Tetragonal Zn2LaTaN4 from first principles

This crystal was modelled from Mg2LaTaN4 (I-4m2; itself made from MgZrN2 by substitution) by replacing Mg by Zn.

Method
We optimised the atoms and lattice with plane-wave PBEsol in VASP, keeping the symmetry. For comparison we relaxed it with the machine-learned potential PET-OMat-S.

Computing times, on virtual CPUs of a shared server
Method | k-points | One run
PBEsol (VASP) | 11×11×11 | 3.4 min on 4 CPUs
r2SCAN (VASP) | 11×11×11 | 9.3 min on 12 CPUs
PET-OMat-S | n/a | under 1 s on 1 CPU
One run is the wall time to compute the 8-atom cell from scratch, at fixed geometry with those k-points, plus any analysis of its bands, orbitals and charges, which differs between methods.

A machine-learned potential finds that this structure, once disturbed, distorts and gains at least 174 meV per atom. The density of states is a broadened average over interpolated bands, and can be 20% or more from the value at the Fermi level itself.

Structure
Tetragonal, I-4m2 (No. 119), with a = 4.338 Å, c = 10.987 Å
N 4f (0, 1/2, 0.0010), 4e (0, 0, 0.1874)
Zn 2b (0, 0, 1/2), 2d (1/2, 0, 1/4)
La 2c (0, 1/2, 1/4)
Ta 2a (0, 0, 0)

Properties
Formation energy (eV/atom): PBEsol gives −0.589, PET-OMat-S gives −0.522
Volume per atom (Å³): PBEsol gives 12.92, PET-OMat-S gives 13.48
Density of states at E_F (states/eV per atom): PBEsol gives 0.03

It has no band gap in PBEsol.

Stability
At 0 K, PET-OMat-S finds it unstable, with imaginary vibration at the zone centre (down to 202i cm⁻¹).